Zn5S2Se2Te (P-1)

This crystal was derived from Cd5S2Se2Te (C2/m; itself made from CdSe by substitution) by replacing Cd by Zn.

How was it computed?
Structure relaxed by PBEsol in our DFT code. Relaxed separately: the machine-learned potential PET-OMAD-S.

Computing times, on virtual CPUs of a shared Intel Xeon server
Method | k-points | One run
PBEsol (our DFT code) | 9×5×4 | 2.2 min on 1 CPU
OFR2 (VASP) | 9×5×4 | not given
r2SCAN (GPAW) | 9×5×4 | not given
HSE06 (our DFT code) | 9×5×4 | 1.8 min on 6 CPUs
PET-OMAD-S | n/a | under 1 s on 1 CPU
One run is the wall time to compute the 10-atom cell from scratch, at fixed geometry with those k-points, plus any analysis of its bands, orbitals and charges, which differs between methods.

A machine-learned potential finds that this structure, once disturbed, distorts and gains at least 44 meV per atom. The formation energy's elemental references include the S8 molecule. The density of states is a broadened average over interpolated bands, and can be 20% or more from the value at the Fermi level itself.

Where are the atoms?
The crystal is triclinic, P-1 (No. 2), with a = 3.715 Å, b = 6.486 Å, c = 8.376 Å, α = 76.0°, β = 77.3°, γ = 75.1°. Its sites are S 2i (0.091, 0.690, 0.091); Se 2i (0.346, 0.093, 0.281); Zn 2i (0.085, 0.173, 0.635), 2i (0.662, 0.438, 0.171), 1d (1/2, 0, 0); Te 1h (1/2, 1/2, 1/2).

What does the calculation predict?
Formation energy (eV/atom): PBEsol gives −0.410, PET-OMAD-S gives −0.413
Volume per atom (Å³): PBEsol gives 18.65, PET-OMAD-S gives 18.49
Bulk modulus (GPa): PET-OMAD-S gives 59
Density of states at E_F (states/eV per atom): PBEsol gives 0.12

It has no band gap in PBEsol. It has none in HSE06 either.

What is known of its stability?
At 0 K, PET-OMAD-S finds it unstable, with imaginary vibration at the zone centre (down to 50i cm⁻¹).